Relaxed structures: La2Cu2Ga

Films of La2Cu2Ga with (100) faces were cut to different thicknesses. Each has the bulk's composition, and bare surfaces. Indices refer to the conventional cell of the ordered crystal (Immm). The in-plane lattice was held at the bulk's, and all atoms relaxed.

La2Cu2Ga (Immm), relaxed in PBEsol:
{"group": "Immm", "cell": {"a": 4.284, "b": 5.452, "c": 9.026}, "sites": [["Cu", "4g", 0, 0.2617, 0], ["Ga", "2b", 0, 0.5, 0.5], ["La", "4i", 0, 0, 0.3009]]}

The (100) surface of La2Cu2Ga (Immm), 4.3 Å film, relaxed in r2SCAN:
10
Lattice="9.1669 0 0 0 5.5081 0 0 0 15.1446" pbc="T T F"
La 2 2.754 6.322
La 7.167 2.754 6.322
Ga 0 0 6.516
Cu 4.583 1.161 6.812
Cu 4.583 4.347 6.812
Cu 0 1.593 8.332
Cu 0 3.915 8.332
Ga 4.583 2.754 8.629
La 2.584 0 8.823
La 6.583 0 8.823

The (100) surface of La2Cu2Ga (Immm), 4.3 Å film, relaxed in PBEsol:
10
Lattice="9.0331 0 0 0 5.4485 0 0 0 15.1446" pbc="T T F"
La 1.923 2.724 6.387
La 7.11 2.724 6.387
Ga 0 0 6.533
Cu 4.517 1.169 6.746
Cu 4.517 4.279 6.746
Cu 0 1.555 8.398
Cu 0 3.893 8.399
Ga 4.517 2.724 8.612
La 2.593 0 8.758
La 6.44 0 8.758

The (100) surface of La2Cu2Ga (Immm), 6.4 Å film, relaxed in r2SCAN:
15
Lattice="9.1669 0 0 0 5.5081 0 0 0 17.2882" pbc="T T F"
La 1.958 2.754 6.427
La 7.209 2.754 6.427
Cu 4.583 1.218 6.603
Cu 4.583 4.289 6.603
Ga 0 0 6.651
La 2.662 0 8.644
La 6.505 0 8.644
Cu 0 1.565 8.644
Ga 4.583 2.754 8.644
Cu 0 3.942 8.644
Ga 0 0 10.637
Cu 4.583 1.218 10.685
Cu 4.583 4.289 10.685
La 1.958 2.754 10.861
La 7.209 2.754 10.861

The (100) surface of La2Cu2Ga (Immm), 6.4 Å film, relaxed in PBEsol:
15
Lattice="9.0331 0 0 0 5.4485 0 0 0 17.2882" pbc="T T F"
La 1.921 2.724 6.465
La 7.112 2.724 6.465
Ga 0 0 6.644
Cu 4.517 1.217 6.606
Cu 4.517 4.231 6.606
La 2.633 0 8.644
La 6.401 0 8.644
Cu 0 1.535 8.644
Ga 4.517 2.724 8.644
Cu 0 3.913 8.644
Ga 0 0 10.644
Cu 4.517 1.217 10.682
Cu 4.517 4.231 10.682
La 1.921 2.724 10.823
La 7.112 2.724 10.823

The (100) surface of La2Cu2Ga (Immm), 8.6 Å film, relaxed in r2SCAN:
20
Lattice="9.1669 0 0 0 5.5081 0 0 0 19.4318" pbc="T T F"
La 1.91 2.754 6.413
La 7.257 2.754 6.413
Ga 0 0 6.499
Cu 4.583 1.208 6.694
Cu 4.583 4.299 6.693
Cu 0 1.458 8.475
Cu 0 4.049 8.475
Ga 4.583 2.754 8.671
La 2.765 0 8.849
La 6.402 0 8.849
La 1.818 2.754 10.583
La 7.349 2.754 10.583
Ga 0 0 10.761
Cu 4.583 1.295 10.957
Cu 4.583 4.212 10.957
Cu 0 1.545 12.738
Cu 0 3.962 12.738
Ga 4.583 2.754 12.933
La 2.673 0 13.019
La 6.494 0 13.019

The (100) surface of La2Cu2Ga (Immm), 8.6 Å film, relaxed in PBEsol:
20
Lattice="9.0331 0 0 0 5.4485 0 0 0 19.4318" pbc="T T F"
La 1.879 2.724 6.484
La 7.154 2.724 6.484
Ga 0 0 6.559
Cu 4.517 1.219 6.661
Cu 4.517 4.227 6.663
Cu 0 1.457 8.549
Cu 0 3.992 8.549
Ga 4.517 2.724 8.693
La 2.724 0 8.773
La 6.309 0 8.773
Ga 0 0 10.739
La 1.792 2.724 10.659
La 7.241 2.724 10.659
Cu 4.517 1.267 10.883
Cu 4.517 4.181 10.883
Cu 0 1.505 12.77
Cu 0 3.945 12.769
Ga 4.517 2.724 12.873
La 2.638 5.448 12.948
La 6.396 5.448 12.948
